Computed properties of PdAl2Si2 (P-3m1)

This crystal was built from PdAl2Ge2 (P-3m1; itself made from MgAl2C2 by substitution) by replacing Ge by Si.

LDA: plane-wave DFT (VASP), gave the structure
PET-OMat-S: machine-learned potential, relaxed for itself

Computing times, on virtual CPUs of a shared server
Method | k-points | One run
LDA (VASP) | 11×11×6 | 46 s on 1 CPU
PET-OMat-S | n/a | under 1 s on 1 CPU
One run is the wall time to compute the 5-atom cell from scratch, at fixed geometry with those k-points, plus any analysis of its bands, orbitals and charges, which differs between methods.

The cell's proportions changed by 28% as it relaxed. A machine-learned potential finds that this structure, once disturbed, distorts and gains at least 95 meV per atom. The density of states is a broadened average over interpolated bands, and can be 20% or more from the value at the Fermi level itself.

The crystal is trigonal (P-3m1). Its primitive cell in JSON:
{"lattice_angstrom": [[3.6333, 0.0, 0.0], [-1.8166, 3.1465, 0.0], [0.0, 0.0, 7.2722]], "species": ["Al", "Al", "Si", "Si", "Pd"], "fractional": [[0.6667, 0.3333, 0.1884], [0.3333, 0.6667, 0.8116], [0.3333, 0.6667, 0.4231], [0.6667, 0.3333, 0.5769], [0.0, 0.0, 0.0]]}

Property | Method and value
Formation energy (eV/atom) | LDA gives −0.099, PET-OMat-S gives −0.074
Volume per atom (Å³) | LDA gives 16.63, PET-OMat-S gives 17.36
Bulk modulus (GPa) | PET-OMat-S gives 88
Density of states at E_F (states/eV per atom) | LDA gives 0.30

It has no band gap in LDA. LAK in the program VASP has no result, as it relaxes the parent to another structure.

At 0 K, PET-OMat-S finds it unstable, with imaginary vibration in a supercell of 20 atoms (down to 96i cm⁻¹).